Relaxed structures: Mg5In4Al

Films of Mg5In4Al were cut with (110) or (101) faces. Each has the bulk's composition, and bare surfaces. Indices refer to the conventional cell of the ordered crystal (P4/mmm). On the tetragonal axes of the simpler crystal in which Al and In aren't told apart, (110) is of the type {110} and (101) is of the type {501}. The in-plane lattice was held at the bulk's, and all atoms relaxed.

Mg5In4Al (P4/mmm), relaxed in PBEsol:
{"group": "P4/mmm", "cell": {"a": 3.194, "c": 21.348}, "sites": [["Al", "1d", 0.5, 0.5, 0.5], ["In", "2h", 0.5, 0.5, 0.1012], ["In", "2h", 0.5, 0.5, 0.3041], ["Mg", "1a", 0, 0, 0], ["Mg", "2g", 0, 0, 0.2025], ["Mg", "2g", 0, 0, 0.4073]]}

The (110) surface of Mg5In4Al (P4/mmm), 8.9 Å film, relaxed in r2SCAN:
40
Lattice="21.4488 0 0 0 4.5241 0 0 0 19.7065" pbc="T T F"
In 6.515 0 6.201
In 14.934 0 6.201
In 2.136 0 6.344
In 19.313 0 6.344
Mg 4.257 2.262 6.329
Mg 17.192 2.262 6.329
Mg 0 2.262 6.376
Mg 8.826 2.262 6.669
Mg 12.623 2.262 6.669
Al 10.724 0 7.304
In 6.368 2.262 8.524
In 15.081 2.262 8.524
Mg 0 0 8.706
Mg 4.337 0 8.684
Mg 17.112 0 8.684
In 2.147 2.262 8.661
In 19.302 2.262 8.661
Mg 8.35 0 8.817
Mg 13.099 0 8.817
Al 10.724 2.262 9
Al 10.724 0 10.706
Mg 8.35 2.262 10.89
Mg 13.099 2.262 10.89
In 2.147 0 11.046
In 19.302 0 11.046
Mg 0 2.262 11
Mg 4.337 2.262 11.022
Mg 17.112 2.262 11.022
In 6.368 0 11.183
In 15.081 0 11.183
Al 10.724 2.262 12.402
Mg 8.826 0 13.038
Mg 12.623 0 13.038
Mg 0 0 13.331
Mg 4.257 0 13.378
Mg 17.192 0 13.378
In 2.136 2.262 13.363
In 19.313 2.262 13.363
In 6.515 2.262 13.505
In 14.934 2.262 13.505

The (110) surface of Mg5In4Al (P4/mmm), 8.9 Å film, relaxed in PBEsol:
40
Lattice="21.3616 0 0 0 4.5152 0 0 0 19.7065" pbc="T T F"
In 2.148 0 6.345
In 6.516 0 6.278
In 14.845 0 6.278
In 19.213 0 6.345
Mg 4.29 2.258 6.346
Mg 17.072 2.258 6.346
Mg 0 2.258 6.357
Mg 8.765 2.258 6.557
Mg 12.597 2.258 6.557
Al 10.681 0 7.062
In 6.389 2.258 8.592
In 14.972 2.258 8.592
Mg 0 0 8.706
Mg 4.316 0 8.693
Mg 17.045 0 8.693
In 2.145 2.258 8.67
In 19.217 2.258 8.67
Mg 8.442 0 8.801
Mg 12.92 0 8.801
Al 10.681 2.258 8.89
Al 10.681 0 10.816
Mg 8.442 2.258 10.906
Mg 12.92 2.258 10.906
In 2.145 0 11.037
In 19.217 0 11.037
Mg 0 2.258 11.001
Mg 4.316 2.258 11.014
Mg 17.045 2.258 11.014
In 6.389 0 11.114
In 14.972 0 11.114
Al 10.681 2.258 12.644
Mg 8.765 0 13.15
Mg 12.597 0 13.15
Mg 0 0 13.349
Mg 4.29 0 13.361
Mg 17.072 0 13.361
In 2.148 2.258 13.361
In 6.516 2.258 13.428
In 14.845 2.258 13.428
In 19.213 2.258 13.361

The (101) surface of Mg5In4Al (P4/mmm), 9.4 Å film, relaxed in r2SCAN:
30
Lattice="21.686 0 0 0 3.199 0 0 0 21.7985" pbc="T T F"
In 1.855 1.6 6.431
Mg 12.396 0 6.683
In 6.147 1.6 7.015
Mg 16.829 0 7.131
Mg 21.247 0 7.715
Al 10.475 1.6 8.141
Mg 3.757 0 8.244
In 14.512 1.6 8.322
Mg 8.144 0 8.842
In 18.862 1.6 8.793
In 1.465 1.6 9.709
Mg 12.236 0 9.858
In 5.684 1.6 10.159
Mg 16.494 0 10.278
Mg 20.787 0 10.899
Al 9.944 1.6 10.899
Mg 3.394 0 11.52
In 14.203 1.6 11.639
Mg 7.651 0 11.94
In 18.423 1.6 12.089
Mg 11.743 0 12.956
In 1.025 1.6 13.005
In 5.375 1.6 13.477
Mg 16.13 0 13.554
Al 9.412 1.6 13.657
Mg 20.326 0 14.084
Mg 3.059 0 14.668
In 13.74 1.6 14.783
Mg 7.491 0 15.116
In 18.032 1.6 15.368

The (101) surface of Mg5In4Al (P4/mmm), 9.4 Å film, relaxed in PBEsol:
30
Lattice="21.5987 0 0 0 3.1927 0 0 0 21.7985" pbc="T T F"
In 1.872 1.596 6.43
Mg 12.394 0 6.694
In 6.108 1.596 7.012
Mg 16.771 0 7.136
Mg 21.155 0 7.697
Al 10.437 1.596 8.141
Mg 3.742 0 8.264
In 14.472 1.596 8.376
Mg 8.096 0 8.839
In 18.792 1.596 8.823
In 1.444 1.596 9.7
Mg 12.198 0 9.873
In 5.653 1.596 10.158
Mg 16.444 0 10.29
Mg 20.703 0 10.899
Al 9.904 1.596 10.899
Mg 3.363 0 11.509
In 14.155 1.596 11.641
Mg 7.609 0 11.926
In 18.364 1.596 12.099
Mg 11.711 0 12.96
In 1.015 1.596 12.976
In 5.335 1.596 13.423
Mg 16.065 0 13.535
Al 9.37 1.596 13.658
Mg 20.25 0 14.102
Mg 3.036 0 14.662
In 13.699 1.596 14.787
Mg 7.413 0 15.105
In 17.935 1.596 15.369
